Relaxed structures: SrFeO3

One point defect at a time was put into SrFeO3: O vacancy; Sr vacancy; Fe-on-Sr antisite. The perfect cell has 35 atoms. Its lattice was held, and the atoms relaxed.

A neutral O vacancy in SrFeO3 (Pm-3m), 35-atom cell, spin-polarized, relaxed in r2SCAN:
34
Lattice="3.8276 3.8276 -3.8276 7.6551 -3.8276 0 0 -7.6551 -3.8276" pbc="T T T"
O 7.583 -5.676 -5.751
O 9.66 -7.59 -5.736
O 3.82 -5.765 -5.67
Fe 5.683 -5.733 -5.73
Fe 9.49 -5.737 -5.74
O 9.74 -3.917 -5.739
O 5.57 -3.738 -5.744
O 7.727 -1.979 -5.732
Fe 5.82 -1.918 -5.742
Sr 7.65 -7.596 -3.898
O 2.066 -1.925 -3.895
O 5.578 -1.905 -3.926
O 9.624 -1.908 -3.861
Sr 3.816 -7.672 -3.831
O 1.761 -5.73 -3.76
O 5.741 -5.741 -3.828
Sr 3.832 -3.887 -3.757
Sr 7.667 -3.81 -3.825
Sr 3.828 0.046 -3.755
Sr 7.655 0 -3.828
O 5.686 1.908 -3.794
O 5.904 -9.578 -3.729
O 7.663 -5.718 -1.985
O 7.633 -1.87 -2.016
Fe 5.8 -5.749 -1.925
O 1.823 -3.892 -1.919
O 5.763 -3.79 -1.93
Fe 1.927 -1.922 -1.909
Fe 5.741 -1.914 -1.914
Fe 9.556 -1.906 -1.919
O 1.914 0 -1.914
O 5.72 -0.038 -1.897
O 3.849 -1.958 -1.812
Sr 7.654 -3.874 -0.073

A neutral O vacancy in SrFeO3 (Pm-3m), 35-atom cell, spin-polarized, relaxed in PBEsol:
34
Lattice="3.7867 3.7867 -3.7867 7.5734 -3.7867 0 0 -7.5734 -3.7867" pbc="T T T"
O 5.666 -7.565 -5.678
O 9.549 -7.508 -5.685
Fe 5.622 -5.671 -5.673
Fe 9.359 -5.666 -5.684
O 7.498 -5.612 -5.69
O 9.623 -3.837 -5.682
O 5.523 -3.737 -5.678
O 7.648 -1.962 -5.67
Fe 5.788 -1.908 -5.676
O 3.747 -5.696 -5.611
Sr 7.577 -7.513 -3.85
Sr 3.781 -7.58 -3.799
O 5.68 -5.68 -3.787
Sr 7.579 -3.78 -3.774
O 2.033 -1.898 -3.842
O 5.552 -1.9 -3.839
O 9.514 -1.896 -3.8
Sr 7.573 0 -3.787
O 5.633 1.896 -3.773
O 5.808 -9.46 -3.734
O 1.754 -5.676 -3.732
Sr 3.783 -3.847 -3.723
Sr 3.793 0.046 -3.724
O 7.613 -5.664 -1.962
O 7.583 -1.855 -1.972
Fe 5.738 -5.689 -1.901
O 1.811 -3.852 -1.888
O 5.694 -3.795 -1.895
Fe 1.907 -1.889 -1.879
Fe 5.68 -1.893 -1.893
Fe 9.453 -1.897 -1.908
O 1.893 0 -1.893
O 3.777 -1.931 -1.814
Sr 7.567 -3.833 -0.062

A neutral Sr vacancy in SrFeO3 (Pm-3m), 35-atom cell, spin-polarized, relaxed in r2SCAN:
{"group": "R-3", "cell": {"a": 14.321, "c": 6.63}, "sites": [["Fe", "3b", 0, 0, 0.5], ["Fe", "18f", 0.0469, 0.235, 0.1656], ["O", "9e", 0, 0.5, 0], ["O", "18f", 0.0236, 0.6193, 0.3316], ["O", "18f", 0.0241, 0.1222, 0.34], ["O", "18f", 0.0736, 0.8538, 0.9994], ["Sr", "18f", 0.0462, 0.2357, 0.6711]]}

A neutral Sr vacancy in SrFeO3 (Pm-3m), 35-atom cell, spin-polarized, relaxed in PBEsol:
{"group": "R-3", "cell": {"a": 14.168, "c": 6.559}, "sites": [["Fe", "3b", 0, 0, 0.5], ["Fe", "18f", 0.0469, 0.2349, 0.1656], ["O", "9e", 0, 0.5, 0], ["O", "18f", 0.0237, 0.6195, 0.3315], ["O", "18f", 0.0242, 0.1218, 0.3396], ["O", "18f", 0.0736, 0.8541, 0.9992], ["Sr", "18f", 0.0462, 0.2358, 0.6711]]}

A neutral Fe-on-Sr antisite in SrFeO3 (Pm-3m), 35-atom cell, spin-polarized, relaxed in r2SCAN:
35
Lattice="3.8276 3.8276 -3.8276 7.6551 -3.8276 0 0 -7.6551 -3.8276" pbc="T T T"
O 5.578 -3.838 -5.888
O 7.616 -5.71 -5.777
Fe 9.575 -5.735 -5.765
O 9.553 -3.803 -5.753
O 7.595 -1.952 -5.757
O 9.52 -7.65 -5.678
O 3.762 -5.798 -5.685
Fe 5.718 -5.79 -5.712
O 3.804 -1.868 -5.699
Fe 5.714 -1.885 -5.681
Fe 0.91 -7.622 -3.867
O 5.726 -5.716 -3.856
Sr 3.806 -3.828 -3.854
O 5.717 -9.546 -3.829
Sr 3.949 -7.661 -3.815
Sr 7.629 -7.69 -3.834
O 1.785 -5.847 -3.827
O 9.544 -5.704 -3.825
Sr 7.638 -3.838 -3.798
O 5.716 -1.969 -3.826
O 9.524 -1.958 -3.814
Sr 3.801 0.032 -3.825
Sr 7.699 -0.001 -3.829
O 5.587 2.041 -3.832
Fe 1.89 -1.947 -1.968
Fe 9.567 -1.84 -1.977
O 5.737 0.007 -1.963
O 7.633 -5.763 -1.949
Fe 5.743 -5.728 -1.895
O 5.668 -3.859 -1.929
O 1.912 -3.826 -1.903
Fe 5.752 -1.963 -1.888
O 3.78 -1.889 -1.888
O 7.631 -1.911 -1.935
O 1.797 0.009 -1.796

A neutral Fe-on-Sr antisite in SrFeO3 (Pm-3m), 35-atom cell, spin-polarized, relaxed in PBEsol:
35
Lattice="3.7867 3.7867 -3.7867 7.5734 -3.7867 0 0 -7.5734 -3.7867" pbc="T T T"
O 5.537 -3.793 -5.82
Fe 5.655 -5.726 -5.655
O 7.532 -5.654 -5.707
Fe 9.466 -5.678 -5.7
O 9.45 -3.771 -5.692
O 7.523 -1.926 -5.694
O 9.414 -7.572 -5.624
O 3.737 -5.732 -5.632
O 3.765 -1.855 -5.645
Fe 5.651 -1.861 -5.627
O 5.647 -9.45 -3.786
Sr 3.886 -7.577 -3.773
Sr 7.542 -7.613 -3.789
Fe 0.876 -7.532 -3.838
O 1.791 -5.77 -3.78
O 5.665 -5.65 -3.815
O 9.44 -5.646 -3.782
Sr 3.766 -3.787 -3.82
Sr 7.556 -3.798 -3.757
O 5.66 -1.948 -3.789
O 9.415 -1.934 -3.772
Sr 3.757 0.032 -3.78
Sr 7.611 0.002 -3.79
O 5.551 2.012 -3.795
Fe 9.46 -1.819 -1.955
Fe 5.675 -5.662 -1.874
O 7.55 -5.691 -1.915
O 1.887 -3.785 -1.88
O 5.606 -3.808 -1.905
Fe 1.865 -1.93 -1.941
O 3.746 -1.874 -1.876
Fe 5.68 -1.939 -1.872
O 7.549 -1.911 -1.89
O 5.679 0.004 -1.942
O 1.805 0.006 -1.795
